Computed properties of TiTaMn (I4mm)

The starting structure is a calculated one from the Alexandria database (agm005617242).

Our DFT code relaxed the cell in r2SCAN, with our DFT code's soft PAW datasets, plane waves to 500 eV, Gaussian smearing of 0.1 eV. That geometry also served for the hybrid HSE06 (our DFT code). A copy was also relaxed with PBEsol (our DFT code) and the machine-learned potential PET-OMat-S.

Computing times, on virtual CPUs of a shared AMD EPYC server
Method | k-points | One run
r2SCAN (our DFT code) | 11×11×11 | 36 s on 1 CPU
r2SCAN (VASP) | 11×11×11 | not given
PBEsol (our DFT code) | 11×11×11 | 25 s on 1 CPU
r2SCAN+rVV10 (VASP) | 11×11×11 | not given
HISS (our DFT code) | 10×10×10 | 40 s on 4 CPUs
HSE06 (our DFT code) | 10×10×10 | 39 s on 4 CPUs
PET-OMat-S | n/a | under 1 s on 1 CPU
One run is the wall time to compute the 3-atom cell from scratch, at fixed geometry with those k-points, plus any analysis of its bands, orbitals and charges, which differs between methods.

The properties listed below are for a state with no moment on Mn. The formation energy's elemental references include antiferromagnetic fcc Mn. The Fermi velocity is from interpolated bands, which at times puts it 10 to 20% too low. HSE06 tends to make a metal's bands too wide and its moments too large, so a GGA is often nearer to measurement. The density of states is a broadened average over interpolated bands, and can be 20% or more from the value at the Fermi level itself.

Property | r2SCAN | HSE06 | PBEsol | PET-OMat-S
Formation energy (eV/atom) | −0.069 | n/a | −0.187 | −0.201
Volume per atom (Å³) | 14.86 | n/a | 14.48 | 15.03
Bulk modulus (GPa) | n/a | n/a | 195 | 178
Density of states at E_F (states/eV per atom) | 0.87 | 0.64 | 0.96 | n/a
Shear modulus (GPa) | n/a | n/a | 77 | 70
Debye temperature from elasticity (K) | n/a | n/a | 364 | 351
Highest phonon at Γ (cm⁻¹) | n/a | n/a | 289 | 287
Mean Fermi velocity (10⁵ m/s) | 3.4 | 4.0 | 3.2 | n/a

It has no band gap in r2SCAN, and the states at the Fermi level are mainly Ti d, Mn d and Ta d. It has none in HISS or HSE06 either.

At 0 K, PBEsol finds no imaginary vibration at the zone centre.

The crystal is tetragonal (I4mm). Its primitive cell in POSCAR format:
TiTaMn
1.0
0 -3.0433 0
-3.0433 0 0
1.5217 -1.5217 -4.8137
Ti Mn Ta
1 1 1
Direct
0.0011 0.9989 0.9977
0.6541 0.3459 0.6919
0.305 0.695 0.39